Relaxed structures: LaS

In LaS, every S atom was replaced by Se or Te. Each began in the structure of LaS, and the atoms and the lattice relaxed within its symmetry.

LaS (Fm-3m), relaxed in LDA (Quantum ESPRESSO):
{"group": "Fm-3m", "cell": {"a": 5.769}, "sites": [["La", "4a", 0, 0, 0], ["S", "4b", 0, 0, 0.5]]}

LaTe (Fm-3m), relaxed in LDA (Quantum ESPRESSO):
{"group": "Fm-3m", "cell": {"a": 6.344}, "sites": [["La", "4a", 0, 0, 0], ["Te", "4b", 0, 0, 0.5]]}

LaSe (Fm-3m), held on the lattice of LaS, relaxed in LDA (Quantum ESPRESSO):
{"group": "Fm-3m", "cell": {"a": 5.769}, "sites": [["La", "4a", 0, 0, 0], ["Se", "4b", 0, 0, 0.5]]}
